Relaxed structures: Ir5Pt

Films of Ir5Pt with (100) faces were cut to different thicknesses. Each has the bulk's composition, and bare surfaces. The in-plane lattice was held at the bulk's, and all atoms relaxed.

The (100) surface of Ir5Pt (Cmmm), 3.8 Å film, relaxed in r2SCAN:
12
Lattice="3.855 0 0 0 11.611 0 0 0 14.9199" pbc="T T F"
Pt 1.928 0 6.273
Ir 0 2.051 6.506
Ir 0 9.56 6.506
Ir 1.928 3.958 6.724
Ir 1.928 7.653 6.724
Ir 0 5.806 6.824
Ir 0 0 8.096
Ir 1.928 1.847 8.196
Ir 1.928 9.764 8.196
Ir 0 3.754 8.414
Ir 0 7.857 8.414
Pt 1.928 5.806 8.647

The (100) surface of Ir5Pt (Cmmm), 3.8 Å film, relaxed in PBEsol:
12
Lattice="3.8411 0 0 0 11.5621 0 0 0 14.9199" pbc="T T F"
Pt 1.921 0 6.327
Ir 0 2.024 6.52
Ir 0 9.538 6.52
Ir 1.921 3.927 6.702
Ir 1.921 7.635 6.702
Ir 0 5.781 6.781
Ir 0 0 8.139
Ir 1.921 1.854 8.218
Ir 1.921 9.708 8.218
Ir 0 3.757 8.4
Ir 0 7.805 8.4
Pt 1.921 5.781 8.593

The (100) surface of Ir5Pt (Cmmm), 5.8 Å film, relaxed in r2SCAN:
18
Lattice="3.855 0 0 0 11.611 0 0 0 16.8398" pbc="T T F"
Pt 1.928 0 6.548
Ir 0 1.971 6.594
Ir 1.928 3.861 6.587
Ir 0 5.806 6.573
Ir 1.928 7.75 6.587
Ir 0 9.64 6.594
Ir 0 0 8.42
Ir 1.928 1.968 8.42
Ir 0 3.869 8.42
Pt 1.928 5.806 8.42
Ir 0 7.742 8.42
Ir 1.928 9.643 8.42
Ir 0 1.971 10.246
Ir 0 9.64 10.246
Pt 1.928 0 10.292
Ir 1.928 3.861 10.253
Ir 0 5.806 10.267
Ir 1.928 7.75 10.253

The (100) surface of Ir5Pt (Cmmm), 5.8 Å film, relaxed in PBEsol:
18
Lattice="3.8411 0 0 0 11.5621 0 0 0 16.8398" pbc="T T F"
Pt 1.921 0 6.555
Ir 0 1.96 6.597
Ir 1.921 3.846 6.59
Ir 0 5.781 6.577
Ir 1.921 7.716 6.59
Ir 0 9.602 6.597
Ir 0 0 8.42
Ir 1.921 1.958 8.42
Ir 0 3.852 8.42
Pt 1.921 5.781 8.42
Ir 0 7.71 8.42
Ir 1.921 9.604 8.42
Ir 0 1.96 10.242
Ir 1.921 3.846 10.25
Ir 1.921 7.716 10.25
Ir 0 9.602 10.242
Pt 1.921 0 10.284
Ir 0 5.781 10.263
